Relaxed structures: Mg7S2Se2Te3

Biaxial strain was applied to Mg7S2Se2Te3 in the (11-20) plane. Positive strain is tensile. Indices refer to the conventional cell of the ordered crystal (R3m). The atoms and the rest of the lattice relaxed, so that the only stress is the imposed one.

Mg7S2Se2Te3 (R3m), relaxed in HSE06 (VASP):
{"group": "R3m", "cell": {"a": 4.29, "c": 74.091}, "sites": [["Mg", "3a", 0, 0, 0.1401], ["Mg", "3a", 0, 0, 0.2913], ["Mg", "3a", 0, 0, 0.4315], ["Mg", "3a", 0, 0, 0.5719], ["Mg", "3a", 0, 0, 0.7121], ["Mg", "3a", 0, 0, 0.8524], ["Mg", "3a", 0, 0, 0.9998], ["S", "3a", 0, 0, 0.1071], ["S", "3a", 0, 0, 0.9668], ["Se", "3a", 0, 0, 0.6774], ["Se", "3a", 0, 0, 0.8177], ["Te", "3a", 0, 0, 0.2537], ["Te", "3a", 0, 0, 0.394], ["Te", "3a", 0, 0, 0.5343]]}

Mg7S2Se2Te3 (R3m), -0.75% biaxial strain in the (11-20) plane, relaxed in HSE06 (VASP):
{"group": "Cm", "cell": {"a": 7.375, "b": 4.319, "c": 24.635, "beta": 95.73}, "sites": [["Mg", "2a", 0.0673, 0.5, 0.7051], ["Mg", "2a", 0.1478, 0, 0.4427], ["Mg", "2a", 0.2069, 0.5, 0.1259], ["Mg", "2a", 0.287, 0, 0.8636], ["Mg", "2a", 0.36, 0.5, 0.5796], ["Mg", "2a", 0.4259, 0, 0.2842], ["Mg", "2a", 0.4995, 0.5, 0.0004], ["S", "2a", 0.0327, 0, 0.0997], ["S", "2a", 0.3932, 0.5, 0.6789], ["Se", "2a", 0.1843, 0, 0.5472], ["Se", "2a", 0.3238, 0, 0.9681], ["Te", "2a", 0.1072, 0.5, 0.8182], ["Te", "2a", 0.2463, 0.5, 0.239], ["Te", "2a", 0.4681, 0, 0.3973]]}

Mg7S2Se2Te3 (R3m), -0.75% biaxial strain in the (11-20) plane, relaxed in PBEsol (VASP):
{"group": "Cm", "cell": {"a": 7.358, "b": 4.312, "c": 24.585, "beta": 95.73}, "sites": [["Mg", "2a", 0.0665, 0.5, 0.7047], ["Mg", "2a", 0.1478, 0, 0.443], ["Mg", "2a", 0.2067, 0.5, 0.1253], ["Mg", "2a", 0.287, 0, 0.8636], ["Mg", "2a", 0.3599, 0.5, 0.5798], ["Mg", "2a", 0.426, 0, 0.2841], ["Mg", "2a", 0.4998, 0.5, 0.0004], ["S", "2a", 0.033, 0, 0.0999], ["S", "2a", 0.3929, 0.5, 0.6793], ["Se", "2a", 0.1844, 0, 0.5477], ["Se", "2a", 0.3243, 0, 0.9683], ["Te", "2a", 0.1073, 0.5, 0.8179], ["Te", "2a", 0.2464, 0.5, 0.2385], ["Te", "2a", 0.4681, 0, 0.3972]]}

Mg7S2Se2Te3 (R3m), -0.75% biaxial strain in the (11-20) plane, relaxed in r2SCAN (VASP):
{"group": "Cm", "cell": {"a": 7.376, "b": 4.32, "c": 24.621, "beta": 95.73}, "sites": [["Mg", "2a", 0.0672, 0.5, 0.7051], ["Mg", "2a", 0.1478, 0, 0.4429], ["Mg", "2a", 0.2069, 0.5, 0.1258], ["Mg", "2a", 0.287, 0, 0.8636], ["Mg", "2a", 0.3599, 0.5, 0.5795], ["Mg", "2a", 0.426, 0, 0.2842], ["Mg", "2a", 0.4996, 0.5, 0.0003], ["S", "2a", 0.0327, 0, 0.0997], ["S", "2a", 0.3931, 0.5, 0.6789], ["Se", "2a", 0.1842, 0, 0.5474], ["Se", "2a", 0.3239, 0, 0.9681], ["Te", "2a", 0.1073, 0.5, 0.8182], ["Te", "2a", 0.2463, 0.5, 0.239], ["Te", "2a", 0.4681, 0, 0.3974]]}

Mg7S2Se2Te3 (R3m), -1.5% biaxial strain in the (11-20) plane, relaxed in HSE06 (VASP):
{"group": "Cm", "cell": {"a": 7.319, "b": 4.35, "c": 24.449, "beta": 95.73}, "sites": [["Mg", "2a", 0.0657, 0.5, 0.7048], ["Mg", "2a", 0.1481, 0, 0.4427], ["Mg", "2a", 0.2049, 0.5, 0.1255], ["Mg", "2a", 0.286, 0, 0.8634], ["Mg", "2a", 0.36, 0.5, 0.5794], ["Mg", "2a", 0.4233, 0, 0.284], ["Mg", "2a", 0.4991, 0.5, 0.0002], ["S", "2a", 0.0324, 0, 0.1], ["S", "2a", 0.3931, 0.5, 0.6792], ["Se", "2a", 0.1863, 0, 0.5476], ["Se", "2a", 0.3254, 0, 0.9684], ["Te", "2a", 0.1086, 0.5, 0.8183], ["Te", "2a", 0.2461, 0.5, 0.2391], ["Te", "2a", 0.4708, 0, 0.3975]]}

Mg7S2Se2Te3 (R3m), -1.5% biaxial strain in the (11-20) plane, relaxed in PBEsol (VASP):
{"group": "Cm", "cell": {"a": 7.302, "b": 4.345, "c": 24.399, "beta": 95.73}, "sites": [["Mg", "2a", 0.0645, 0.5, 0.7044], ["Mg", "2a", 0.1492, 0, 0.443], ["Mg", "2a", 0.2039, 0.5, 0.1249], ["Mg", "2a", 0.2861, 0, 0.8635], ["Mg", "2a", 0.3602, 0.5, 0.5797], ["Mg", "2a", 0.4223, 0, 0.2839], ["Mg", "2a", 0.4993, 0.5, 0.0002], ["S", "2a", 0.0322, 0, 0.1002], ["S", "2a", 0.3928, 0.5, 0.6796], ["Se", "2a", 0.1871, 0, 0.5481], ["Se", "2a", 0.3261, 0, 0.9686], ["Te", "2a", 0.1089, 0.5, 0.818], ["Te", "2a", 0.2453, 0.5, 0.2385], ["Te", "2a", 0.4721, 0, 0.3974]]}

Mg7S2Se2Te3 (R3m), -1.5% biaxial strain in the (11-20) plane, relaxed in r2SCAN (VASP):
{"group": "Cm", "cell": {"a": 7.321, "b": 4.351, "c": 24.434, "beta": 95.73}, "sites": [["Mg", "2a", 0.0654, 0.5, 0.7047], ["Mg", "2a", 0.148, 0, 0.4428], ["Mg", "2a", 0.205, 0.5, 0.1254], ["Mg", "2a", 0.2861, 0, 0.8635], ["Mg", "2a", 0.3597, 0.5, 0.5793], ["Mg", "2a", 0.4236, 0, 0.284], ["Mg", "2a", 0.4993, 0.5, 0], ["S", "2a", 0.0325, 0, 0.0999], ["S", "2a", 0.3929, 0.5, 0.6792], ["Se", "2a", 0.1862, 0, 0.5477], ["Se", "2a", 0.3257, 0, 0.9684], ["Te", "2a", 0.1087, 0.5, 0.8184], ["Te", "2a", 0.2464, 0.5, 0.2391], ["Te", "2a", 0.4707, 0, 0.3976]]}

Mg7S2Se2Te3 (R3m), -2.25% biaxial strain in the (11-20) plane, relaxed in HSE06 (VASP):
{"group": "Cm", "cell": {"a": 7.263, "b": 4.382, "c": 24.263, "beta": 95.73}, "sites": [["Mg", "2a", 0.0643, 0.5, 0.7045], ["Mg", "2a", 0.1492, 0, 0.4426], ["Mg", "2a", 0.2019, 0.5, 0.1252], ["Mg", "2a", 0.285, 0, 0.8633], ["Mg", "2a", 0.3607, 0.5, 0.5792], ["Mg", "2a", 0.42, 0, 0.2838], ["Mg", "2a", 0.4982, 0.5, 0.9999], ["S", "2a", 0.0313, 0, 0.1002], ["S", "2a", 0.3936, 0.5, 0.6795], ["Se", "2a", 0.1893, 0, 0.5479], ["Se", "2a", 0.3268, 0, 0.9686], ["Te", "2a", 0.1101, 0.5, 0.8185], ["Te", "2a", 0.2454, 0.5, 0.2392], ["Te", "2a", 0.4743, 0, 0.3977]]}

Mg7S2Se2Te3 (R3m), -2.25% biaxial strain in the (11-20) plane, relaxed in PBEsol (VASP):
{"group": "Cm", "cell": {"a": 7.247, "b": 4.38, "c": 24.213, "beta": 95.73}, "sites": [["Mg", "2a", 0.0623, 0.5, 0.704], ["Mg", "2a", 0.1505, 0, 0.4429], ["Mg", "2a", 0.2009, 0.5, 0.1245], ["Mg", "2a", 0.2853, 0, 0.8634], ["Mg", "2a", 0.3605, 0.5, 0.5795], ["Mg", "2a", 0.4185, 0, 0.2836], ["Mg", "2a", 0.4988, 0.5, 0.9999], ["S", "2a", 0.0313, 0, 0.1004], ["S", "2a", 0.3927, 0.5, 0.6799], ["Se", "2a", 0.1899, 0, 0.5485], ["Se", "2a", 0.3281, 0, 0.969], ["Te", "2a", 0.1107, 0.5, 0.8181], ["Te", "2a", 0.2444, 0.5, 0.2386], ["Te", "2a", 0.4762, 0, 0.3976]]}

Mg7S2Se2Te3 (R3m), -2.25% biaxial strain in the (11-20) plane, relaxed in r2SCAN (VASP):
{"group": "Cm", "cell": {"a": 7.265, "b": 4.383, "c": 24.248, "beta": 95.73}, "sites": [["Mg", "2a", 0.0639, 0.5, 0.7044], ["Mg", "2a", 0.149, 0, 0.4427], ["Mg", "2a", 0.202, 0.5, 0.1251], ["Mg", "2a", 0.2851, 0, 0.8633], ["Mg", "2a", 0.3602, 0.5, 0.5791], ["Mg", "2a", 0.4203, 0, 0.2838], ["Mg", "2a", 0.4984, 0.5, 0.9998], ["S", "2a", 0.0314, 0, 0.1001], ["S", "2a", 0.3933, 0.5, 0.6794], ["Se", "2a", 0.189, 0, 0.548], ["Se", "2a", 0.3271, 0, 0.9687], ["Te", "2a", 0.1102, 0.5, 0.8185], ["Te", "2a", 0.2457, 0.5, 0.2392], ["Te", "2a", 0.4742, 0, 0.3978]]}

Mg7S2Se2Te3 (R3m), -2.25% biaxial strain in the (11-20) plane, other dimensions held, relaxed in HSE06 (VASP):
{"group": "Cm", "cell": {"a": 7.263, "b": 4.29, "c": 24.263, "beta": 95.73}, "sites": [["Mg", "2a", 0.066, 0.5, 0.7046], ["Mg", "2a", 0.149, 0, 0.443], ["Mg", "2a", 0.2048, 0.5, 0.1253], ["Mg", "2a", 0.2864, 0, 0.8636], ["Mg", "2a", 0.3605, 0.5, 0.5795], ["Mg", "2a", 0.4234, 0, 0.2841], ["Mg", "2a", 0.4992, 0.5, 0.0002], ["S", "2a", 0.0321, 0, 0.1001], ["S", "2a", 0.3934, 0.5, 0.6794], ["Se", "2a", 0.1863, 0, 0.5478], ["Se", "2a", 0.3249, 0, 0.9684], ["Te", "2a", 0.108, 0.5, 0.818], ["Te", "2a", 0.2453, 0.5, 0.2387], ["Te", "2a", 0.4707, 0, 0.3973]]}

Mg7S2Se2Te3 (R3m), -2.25% biaxial strain in the (11-20) plane, other dimensions held, relaxed in PBEsol (VASP):
{"group": "Cm", "cell": {"a": 7.247, "b": 4.28, "c": 24.213, "beta": 95.73}, "sites": [["Mg", "2a", 0.0649, 0.5, 0.7042], ["Mg", "2a", 0.1498, 0, 0.4433], ["Mg", "2a", 0.2043, 0.5, 0.1246], ["Mg", "2a", 0.2867, 0, 0.8637], ["Mg", "2a", 0.3604, 0.5, 0.5799], ["Mg", "2a", 0.4228, 0, 0.284], ["Mg", "2a", 0.4995, 0.5, 0.0003], ["S", "2a", 0.0322, 0, 0.1003], ["S", "2a", 0.3929, 0.5, 0.6799], ["Se", "2a", 0.1865, 0, 0.5483], ["Se", "2a", 0.3255, 0, 0.9687], ["Te", "2a", 0.1083, 0.5, 0.8176], ["Te", "2a", 0.2447, 0.5, 0.238], ["Te", "2a", 0.4715, 0, 0.3972]]}

Mg7S2Se2Te3 (R3m), -2.25% biaxial strain in the (11-20) plane, other dimensions held, relaxed in r2SCAN (VASP):
{"group": "Cm", "cell": {"a": 7.265, "b": 4.291, "c": 24.248, "beta": 95.73}, "sites": [["Mg", "2a", 0.0656, 0.5, 0.7046], ["Mg", "2a", 0.1486, 0, 0.4431], ["Mg", "2a", 0.2051, 0.5, 0.1252], ["Mg", "2a", 0.2865, 0, 0.8636], ["Mg", "2a", 0.3599, 0.5, 0.5795], ["Mg", "2a", 0.424, 0, 0.2841], ["Mg", "2a", 0.4994, 0.5, 0], ["S", "2a", 0.0324, 0, 0.1], ["S", "2a", 0.393, 0.5, 0.6794], ["Se", "2a", 0.1858, 0, 0.5479], ["Se", "2a", 0.3252, 0, 0.9685], ["Te", "2a", 0.1082, 0.5, 0.818], ["Te", "2a", 0.2459, 0.5, 0.2387], ["Te", "2a", 0.4704, 0, 0.3974]]}
